Trigonal YLuH2ClI3 from first principles

This crystal was derived from Y2H2ClI3 (P3m1) by making a 1 + 1 superlattice of Y and Lu (0001) planes.

Method
VASP relaxed the cell in HSE06+D3, with PBE PAW potentials (H, Cl, Y_sv, I_GW, Lu), a 520 eV cutoff, Gaussian smearing of 0.02 eV, 25% exact exchange screened at 0.2 1/Å, and energies, forces and stresses corrected to twice the k-points along each axis by r2SCAN's change. A copy was also relaxed with r2SCAN+D3(BJ) (our DFT code) and the machine-learned potential MACE-MPA-0+D3(BJ).

Computing times, on virtual CPUs of a shared AMD EPYC server
Method | k-points | One run
HSE06+D3 (VASP) | 4×4×1 | not given
r2SCAN+D3(BJ) (our DFT code) | 8×8×2 | 42 s on 1 CPU
r2SCAN+rVV10 (VASP) | 8×8×2 | not given
MGGAC (VASP) | 8×8×2 | not given
Hartree-Fock (VASP) | 4×4×1 | not given
MACE-MPA-0+D3(BJ) | n/a | under 1 s on 1 CPU
One run is the wall time to compute the 8-atom cell from scratch, at fixed geometry with those k-points, plus any analysis of its bands, orbitals and charges, which differs between methods. Semilocal runs correct the energies, forces and stresses of HSE06+D3 (VASP) for a coarse k-mesh, and a single run's time leaves them out.

Spin-orbit coupling is left out of the properties listed below, though the crystal holds I. The formation energy's elemental references include the I2 molecule. HSE06+D3 (VASP): In tests on layered crystals, this functional mostly had a layer's own lattice within 1%, but put the layers 2 to 3% too far apart. The HSE06+D3 k-mesh is coarse, which can put its gap about 0.05 eV off.

Structure
The crystal is trigonal (P3m1). Its primitive cell in extended XYZ format, in Å:
8
Lattice="3.888 0 0 -1.944 3.3671 0 0 0 15.2207" pbc="T T T"
H 0 2.245 7.363
H 1.944 1.122 0.07
Cl 1.944 1.122 5.644
Lu 0 0 0.073
Y 0 0 7.309
I 0 2.245 2.159
I 0 2.245 13.204
I 1.944 1.122 9.452

Properties
Property | Method and value
Band gap (eV) | HSE06+D3 gives 3.97, r2SCAN+D3(BJ) gives 3.37
Formation energy (eV/atom) | r2SCAN+D3(BJ) gives −1.655, MACE-MPA-0+D3(BJ) gives −1.629
Volume per atom (Å³) | HSE06+D3 gives 24.91, r2SCAN+D3(BJ) gives 24.24, MACE-MPA-0+D3(BJ) gives 23.77
Bulk modulus (GPa) | MACE-MPA-0+D3(BJ) gives 30

Hartree-Fock typically makes a semiconductor's gap 5.9 eV too wide. Hartree-Fock in the program VASP disagrees on the band gap, giving 10.25 eV.

Stability
At 0 K, rVV10 in our DFT code finds no imaginary vibration at the zone centre.